Relaxed structures: Sr6ZrO8

Hydrostatic pressure was applied to Sr6ZrO8. The atoms and the lattice relaxed at each pressure.

Sr6ZrO8 (Fm-3m), relaxed in SCAN+rVV10 (VASP):
{"group": "Fm-3m", "cell": {"a": 10.124}, "sites": [["O", "8c", 0.25, 0.25, 0.25], ["O", "24e", 0, 0, 0.2111], ["Sr", "24d", 0, 0.25, 0.25], ["Zr", "4a", 0, 0, 0]]}

Sr6ZrO8 (Fm-3m), relaxed in vdW-DF (SIESTA):
{"group": "Fm-3m", "cell": {"a": 10.323}, "sites": [["O", "8c", 0.25, 0.25, 0.25], ["O", "24e", 0, 0, 0.2114], ["Sr", "24d", 0, 0.25, 0.25], ["Zr", "4a", 0, 0, 0]]}

Sr6ZrO8 (Fm-3m), at 2 GPa, relaxed in r2SCAN (VASP):
{"group": "Fm-3m", "cell": {"a": 10.094}, "sites": [["O", "8c", 0.25, 0.25, 0.25], ["O", "24e", 0, 0, 0.2117], ["Sr", "24d", 0, 0.25, 0.25], ["Zr", "4a", 0, 0, 0]]}

Sr6ZrO8 (Fm-3m), at 2 GPa, relaxed in PBEsol (VASP):
{"group": "Fm-3m", "cell": {"a": 10.025}, "sites": [["O", "8c", 0.25, 0.25, 0.25], ["O", "24e", 0, 0, 0.2123], ["Sr", "24d", 0, 0.25, 0.25], ["Zr", "4a", 0, 0, 0]]}

Sr6ZrO8 (Fm-3m), at 2 GPa, relaxed in SCAN+rVV10 (VASP):
{"group": "Fm-3m", "cell": {"a": 10.057}, "sites": [["O", "8c", 0.25, 0.25, 0.25], ["O", "24e", 0, 0, 0.212], ["Sr", "24d", 0, 0.25, 0.25], ["Zr", "4a", 0, 0, 0]]}

Sr6ZrO8 (Fm-3m), at 2 GPa, relaxed in HSE06 (VASP):
{"group": "Fm-3m", "cell": {"a": 10.079}, "sites": [["O", "8c", 0.25, 0.25, 0.25], ["O", "24e", 0, 0, 0.2112], ["Sr", "24d", 0, 0.25, 0.25], ["Zr", "4a", 0, 0, 0]]}

Sr6ZrO8 (Fm-3m), at 4 GPa, relaxed in r2SCAN (VASP):
{"group": "Fm-3m", "cell": {"a": 10.03}, "sites": [["O", "8c", 0.25, 0.25, 0.25], ["O", "24e", 0, 0, 0.2124], ["Sr", "24d", 0, 0.25, 0.25], ["Zr", "4a", 0, 0, 0]]}

Sr6ZrO8 (Fm-3m), at 4 GPa, relaxed in PBEsol (VASP):
{"group": "Fm-3m", "cell": {"a": 9.962}, "sites": [["O", "8c", 0.25, 0.25, 0.25], ["O", "24e", 0, 0, 0.2131], ["Sr", "24d", 0, 0.25, 0.25], ["Zr", "4a", 0, 0, 0]]}

Sr6ZrO8 (Fm-3m), at 4 GPa, relaxed in SCAN+rVV10 (VASP):
{"group": "Fm-3m", "cell": {"a": 9.996}, "sites": [["O", "8c", 0.25, 0.25, 0.25], ["O", "24e", 0, 0, 0.2127], ["Sr", "24d", 0, 0.25, 0.25], ["Zr", "4a", 0, 0, 0]]}

Sr6ZrO8 (Fm-3m), at 4 GPa, relaxed in HSE06 (VASP):
{"group": "Fm-3m", "cell": {"a": 10.015}, "sites": [["O", "8c", 0.25, 0.25, 0.25], ["O", "24e", 0, 0, 0.212], ["Sr", "24d", 0, 0.25, 0.25], ["Zr", "4a", 0, 0, 0]]}

Sr6ZrO8 (Fm-3m), at 6 GPa, relaxed in r2SCAN (VASP):
{"group": "Fm-3m", "cell": {"a": 9.972}, "sites": [["O", "8c", 0.25, 0.25, 0.25], ["O", "24e", 0, 0, 0.2131], ["Sr", "24d", 0, 0.25, 0.25], ["Zr", "4a", 0, 0, 0]]}

Sr6ZrO8 (Fm-3m), at 6 GPa, relaxed in PBEsol (VASP):
{"group": "Fm-3m", "cell": {"a": 9.904}, "sites": [["O", "8c", 0.25, 0.25, 0.25], ["O", "24e", 0, 0, 0.2138], ["Sr", "24d", 0, 0.25, 0.25], ["Zr", "4a", 0, 0, 0]]}

Sr6ZrO8 (Fm-3m), at 6 GPa, relaxed in SCAN+rVV10 (VASP):
{"group": "Fm-3m", "cell": {"a": 9.94}, "sites": [["O", "8c", 0.25, 0.25, 0.25], ["O", "24e", 0, 0, 0.2133], ["Sr", "24d", 0, 0.25, 0.25], ["Zr", "4a", 0, 0, 0]]}

Sr6ZrO8 (Fm-3m), at 6 GPa, relaxed in HSE06 (VASP):
{"group": "Fm-3m", "cell": {"a": 9.957}, "sites": [["O", "8c", 0.25, 0.25, 0.25], ["O", "24e", 0, 0, 0.2127], ["Sr", "24d", 0, 0.25, 0.25], ["Zr", "4a", 0, 0, 0]]}

Sr6ZrO8 (Fm-3m), at 8 GPa, relaxed in r2SCAN (VASP):
{"group": "Fm-3m", "cell": {"a": 9.918}, "sites": [["O", "8c", 0.25, 0.25, 0.25], ["O", "24e", 0, 0, 0.2138], ["Sr", "24d", 0, 0.25, 0.25], ["Zr", "4a", 0, 0, 0]]}

Sr6ZrO8 (Fm-3m), at 8 GPa, relaxed in PBEsol (VASP):
{"group": "Fm-3m", "cell": {"a": 9.851}, "sites": [["O", "8c", 0.25, 0.25, 0.25], ["O", "24e", 0, 0, 0.2144], ["Sr", "24d", 0, 0.25, 0.25], ["Zr", "4a", 0, 0, 0]]}

Sr6ZrO8 (Fm-3m), at 8 GPa, relaxed in SCAN+rVV10 (VASP):
{"group": "Fm-3m", "cell": {"a": 9.887}, "sites": [["O", "8c", 0.25, 0.25, 0.25], ["O", "24e", 0, 0, 0.214], ["Sr", "24d", 0, 0.25, 0.25], ["Zr", "4a", 0, 0, 0]]}

Sr6ZrO8 (Fm-3m), at 8 GPa, relaxed in HSE06 (VASP):
{"group": "Fm-3m", "cell": {"a": 9.903}, "sites": [["O", "8c", 0.25, 0.25, 0.25], ["O", "24e", 0, 0, 0.2133], ["Sr", "24d", 0, 0.25, 0.25], ["Zr", "4a", 0, 0, 0]]}

Sr6ZrO8 (Fm-3m), at 8 GPa, relaxed in vdW-DF (SIESTA):
{"group": "Fm-3m", "cell": {"a": 10.048}, "sites": [["O", "8c", 0.25, 0.25, 0.25], ["O", "24e", 0, 0, 0.2145], ["Sr", "24d", 0, 0.25, 0.25], ["Zr", "4a", 0, 0, 0]]}
